Crystal record: Ti2Pd2Au2InAl (P-4m2)

The starting structure is a calculated one from the Open Quantum Materials Database.

We optimised the atoms and lattice with plane-wave r2SCAN in our DFT code, keeping the symmetry. For comparison we relaxed it with the hybrid HSE06 (our DFT code), PBEsol (our DFT code) and the machine-learned potential PET-OMat-S.

Computing times, on virtual CPUs of a shared AMD EPYC server
Method | k-points | One run
r2SCAN (our DFT code) | 9×9×6 | 1.9 min on 1 CPU
r2SCAN (VASP) | 9×9×6 | not given
PBEsol (our DFT code) | 9×9×6 | 59 s on 1 CPU
r2SCAN (our DFT code, second run) | 9×9×6 | 68 s on 1 CPU
HSE06 (our DFT code) | 7×7×5 | 75 s on 6 CPUs
PET-OMat-S | n/a | under 1 s on 1 CPU
One run is the wall time to compute the 8-atom cell from scratch, at fixed geometry with those k-points, plus any analysis of its bands, orbitals and charges, which differs between methods.

HSE06 tends to make a metal's bands too wide and its moments too large, so a GGA is often nearer to measurement. The density of states is a broadened average over interpolated bands, and can be 20% or more from the value at the Fermi level itself.

The crystal is tetragonal (P-4m2). Its primitive cell in extended XYZ format, in Å:
8
Lattice="4.4248 0 0 0 4.4248 0 0 0 6.7192" pbc="T T T"
Al 0 0 3.36
Ti 0 0 0
Ti 2.212 2.212 3.36
Pd 0 2.212 1.867
Pd 2.212 0 4.852
In 2.212 2.212 0
Au 0 2.212 4.942
Au 2.212 0 1.777

At 0 K, PET-OMat-S finds a vibration that is very soft or unstable.

Property | r2SCAN | HSE06 | PBEsol | PET-OMat-S
Formation energy (eV/atom) | −0.572 | −0.617 | −0.564 | −0.537
Volume per atom (Å³) | 16.44 | 16.41 | 16.15 | 16.83
Bulk modulus (GPa) | n/a | n/a | 158 | 133
Density of states at E_F (states/eV per atom) | 0.55 | 0.45 | 0.58 | n/a
Shear modulus (GPa) | n/a | n/a | 35 | 31
Debye temperature from elasticity (K) | n/a | n/a | 238 | 228
Highest phonon at Γ (cm⁻¹) | n/a | n/a | 279 | 255

It has no band gap in r2SCAN. It has none in HSE06 either.